Relaxed structures: SnSi2CGe2

In SnSi2CGe2, every Si atom was replaced by Ti or Hf. Each began in the structure of SnSi2CGe2, and the atoms and the lattice relaxed within its symmetry.

SnSi2CGe2 (P3m1), unstable to distortion according to a learned potential, relaxed in rev-vdW-DF2 (VASP):
{"group": "P3m1", "cell": {"a": 3.208, "c": 12.32}, "sites": [["C", "1a", 0, 0, 0.0423], ["Ge", "1b", "1/3", "2/3", 0.8038], ["Ge", "1c", "2/3", "1/3", 0.4813], ["Si", "1b", "1/3", "2/3", 0.006], ["Si", "1c", "2/3", "1/3", 0.6795], ["Sn", "1a", 0, 0, 0.2371]]}

SnTi2CGe2 (P3m1), unstable to distortion according to a learned potential, relaxed in rev-vdW-DF2 (VASP):
{"group": "P3m1", "cell": {"a": 3.137, "c": 13.357}, "sites": [["C", "1a", 0, 0, 0.0677], ["Ge", "1b", "1/3", "2/3", 0.8129], ["Ge", "1c", "2/3", "1/3", 0.4649], ["Sn", "1a", 0, 0, 0.2368], ["Ti", "1b", "1/3", "2/3", 0.0108], ["Ti", "1c", "2/3", "1/3", 0.657]]}
